PbZrS3 (P4mm)

The starting structure is that of PbTiO3 (P4mm), with O replaced by S and Ti replaced by Zr.

Method
We optimised the atoms and lattice with plane-wave PBE in VASP, keeping the symmetry. We then ran G0W0@LDA (ABINIT) on the result. For comparison we relaxed it with the machine-learned potential MACE-MPA-0.

Computing times, on virtual CPUs of a shared server
Method | k-points | One run
PBE (VASP) | 5×5×4 | not given
SCAN (VASP) | 5×5×4 | not given
HSE06@PBE (GPAW) | 3×3×3 | 54 s on 2 CPUs
G0W0@LDA (ABINIT) | 2×2×2 | not given
G0W0@PBE (VASP) | 2×2×2 | not given
MACE-MPA-0 | n/a | under 1 s on 1 CPU
One run is the wall time to compute the 5-atom cell from scratch, at fixed geometry with those k-points, plus any analysis of its bands, orbitals and charges, which differs between methods.

A machine-learned potential finds that this structure, once disturbed, distorts and gains at least 68 meV per atom. The G0W0@LDA gap is rough, as its k-mesh is coarse. Spin-orbit coupling is left out of the properties listed below, though the crystal holds Pb. The formation energy's elemental references include the S8 molecule.

Structure
data_PbZrS3
_symmetry_space_group_name_H-M 'P4mm'
_symmetry_Int_Tables_number 99
_cell_length_a 4.898
_cell_length_b 4.898
_cell_length_c 5.663
_cell_angle_alpha 90
_cell_angle_beta 90
_cell_angle_gamma 90
loop_
_atom_site_label
_atom_site_fract_x
_atom_site_fract_y
_atom_site_fract_z
S1 0 0.5 0.4597
S2 0.5 0.5 0.9979
Zr1 0.5 0.5 0.5899
Pb1 0 0 0.183

Stability
At 0 K, MACE-MPA-0 finds a vibration that is very soft or unstable.

Properties
Property | Method and value
Band gap (eV) | PBE gives 1.17, G0W0@LDA gives 2.13
Formation energy (eV/atom) | PBE gives −1.020, MACE-MPA-0 gives −1.002
Volume per atom (Å³) | PBE gives 27.17, MACE-MPA-0 gives 26.89

In PBE the gap is indirect; the valence edge is mainly S p; the conduction edge is mainly Zr d.

Experiment
A sample of this composition has been made, with a cell that fits Pnma (quoted by Paar et al., 2000).